Computed properties of Hf3Zr2O4N (R3m)

Hf3Zr2O4N was modelled from Hf3Zr2C4N (R3m; itself made from HfC by substitution) by replacing C by O.

Method
The geometry is from PBEsol (Quantum ESPRESSO, 45 Ry cutoff) under symmetry constraints. Values from the machine-learned potential SevenNet-l3i5 follow a separate relaxation.

Computing times, on virtual CPUs of a shared server
Method | k-points | One run
PBEsol (Quantum ESPRESSO) | 11×11×11 | 7.8 min on 8 CPUs
SevenNet-l3i5 | n/a | under 1 s on 1 CPU
One run is the wall time to compute the 10-atom cell from scratch, at fixed geometry with those k-points, plus any analysis of its bands, orbitals and charges, which differs between methods.

A machine-learned potential finds that this structure, once disturbed, distorts and gains at least 206 meV per atom. The density of states is a broadened average over interpolated bands, and can be 20% or more from the value at the Fermi level itself.

Structure
The crystal is trigonal (R3m). Its primitive cell in POSCAR format:
Hf3Zr2O4N
1.0
-3.161 0 0
1.5805 -2.7375 0
1.5805 0.9125 13.4234
O N Zr Hf
4 1 2 3
Direct
0.5987 0.2993 0.898
0.0032 0.5016 0.5048
0.196 0.098 0.294
0.4057 0.7029 0.1086
0.7964 0.8982 0.6946
0.0012 0.0006 0.0018
0.1949 0.5975 0.7924
0.4042 0.2021 0.6063
0.5992 0.7996 0.3989
0.8004 0.4002 0.2006

Stability
At 0 K, SevenNet-l3i5 finds it unstable, with imaginary vibration in a supercell of 40 atoms (down to 366i cm⁻¹).

Properties
Property | PBEsol | SevenNet-l3i5
Formation energy (eV/atom) | −2.262 | −2.141
Volume per atom (Å³) | 11.62 | 12.28
Bulk modulus (GPa) | n/a | 268
Density of states at E_F (states/eV per atom) | 0.42 | n/a

It has no band gap in PBEsol, and the states at the Fermi level are mainly Hf d and Zr d.